Relaxed structures: LiAlO2

Films of LiAlO2 were cut with (10-10) or (11-20) faces. Each has the bulk's composition, and bare surfaces. Indices refer to the conventional cell of the ordered crystal (R-3m). On the cubic axes of the simpler crystal in which Li and Al aren't told apart, (10-10) is of the type {211} and (11-20) is of the type {110}. The in-plane lattice was held at the bulk's, and all atoms relaxed.

The (10-10) surface of LiAlO2 (R-3m), 8.2 Å film, relaxed in PBE (Quantum ESPRESSO):
40
Lattice="2.8296 0 0 0 14.3595 0 0 0 20.3514" pbc="T T F"
O 1.415 1.52 6.437
Al 1.415 12.143 6.604
O 1.415 8.381 6.691
Li 1.415 5.037 6.867
Al 0 2.273 7.228
O 0 13.064 7.22
Li 0 9.405 7.369
O 0 6.073 7.492
Li 1.415 0.223 7.899
O 1.415 3.462 7.983
Al 1.415 7.186 8.073
O 1.415 11.034 8.059
O 0 1.354 8.884
Li 0 4.828 9.013
Al 0 11.976 8.989
O 0 8.211 9.057
Al 1.415 2.447 9.708
O 1.415 12.987 9.765
O 1.415 6.133 9.893
Li 1.415 9.39 9.86
Li 0 0.183 10.492
O 0 3.44 10.458
Al 0 7.126 10.644
O 0 10.945 10.586
O 1.415 1.362 11.294
Li 1.415 4.745 11.338
Al 1.415 11.956 11.362
O 1.415 8.219 11.467
Al 0 2.387 12.278
O 0 12.898 12.292
O 0 6.111 12.368
Li 0 9.35 12.453
O 1.415 3.5 12.86
Li 1.415 0.168 12.983
Al 1.415 7.3 13.123
O 1.415 10.869 13.132
Li 0 4.536 13.485
O 0 1.192 13.66
Al 0 11.789 13.748
O 0 8.053 13.914

The (11-20) surface of LiAlO2 (R-3m), 12.7 Å film, relaxed in PBE (Quantum ESPRESSO):
36
Lattice="5.0576 0 0 -1.5831 4.6383 0 0 0 24.3183" pbc="T T F"
O 1.137 1.079 6.491
O 2.338 3.559 6.491
Li -0.792 2.319 6.609
Al 2.529 0 6.723
Li 0 0 7.776
Al 1.737 2.319 7.793
O 3.294 1.17 7.918
O 0.18 3.468 7.918
O 1.057 1.201 9.318
Li -0.792 2.319 9.345
O 2.418 3.437 9.318
Al 2.529 0 9.381
Li 0 0 10.722
O 3.252 1.11 10.75
Al 1.737 2.319 10.728
O 0.223 3.528 10.75
Al 2.529 0 12.159
O 1.033 1.213 12.159
Li -0.792 2.319 12.159
O 2.442 3.426 12.159
Li 0 0 13.596
O 3.252 1.11 13.568
Al 1.737 2.319 13.591
O 0.223 3.528 13.568
Al 2.529 0 14.937
O 1.057 1.201 15.001
Li -0.792 2.319 14.973
O 2.418 3.437 15.001
O 3.294 1.17 16.401
O 0.18 3.468 16.401
Li 0 0 16.542
Al 1.737 2.319 16.525
Al 2.529 0 17.596
Li -0.792 2.319 17.709
O 1.137 1.079 17.827
O 2.338 3.559 17.827
